Orthorhombic Cu2Ag3In3 from first principles

This crystal was derived from Au2Ag3In3 (Pmm2; itself made from In by substitution) by replacing Au by Cu.

Method
The geometry is from PBEsol (VASP, 500 eV cutoff) under symmetry constraints. Values from the machine-learned potential MACE-MPA-0 follow a separate relaxation.

Computing times, on virtual CPUs of a shared server
Method | k-points | One run
PBEsol (VASP) | 11×4×7 | 2.9 min on 2 CPUs
MACE-MPA-0 | n/a | under 1 s on 1 CPU
One run is the wall time to compute the 8-atom cell from scratch, at fixed geometry with those k-points, plus any analysis of its bands, orbitals and charges, which differs between methods.

A machine-learned potential finds that this structure, once disturbed, distorts and gains at least 10 meV per atom. The density of states is a broadened average over interpolated bands, and can be 20% or more from the value at the Fermi level itself.

Structure
The crystal is orthorhombic (Pmm2). Its primitive cell in JSON:
{"lattice_angstrom": [[3.0568, 0.0, 0.0], [0.0, 0.0, -9.1715], [0.0, 4.9432, 0.0]], "species": ["Ag", "Ag", "Ag", "In", "In", "In", "Cu", "Cu"], "fractional": [[0.5, 0.746, 0.1666], [0.0, 0.5, 0.3168], [0.5, 0.254, 0.1666], [0.0, 0.0, 0.3161], [0.0, 0.7374, 0.6864], [0.0, 0.2626, 0.6864], [0.5, 0.5, 0.834], [0.5, 0.0, 0.827]]}

Properties
Method | Formation energy (eV/atom) | Volume per atom (Å³) | Bulk modulus (GPa) | Density of states at E_F (states/eV per atom)
PBEsol | 0.041 | 17.32 | n/a | 0.25
MACE-MPA-0 | 0.063 | 18.53 | 68 | n/a

It has no band gap in PBEsol.

Stability
At 0 K, MACE-MPA-0 finds it unstable, with imaginary vibration in a supercell of 64 atoms (down to 59i cm⁻¹). In PBEsol it is unstable against its elements.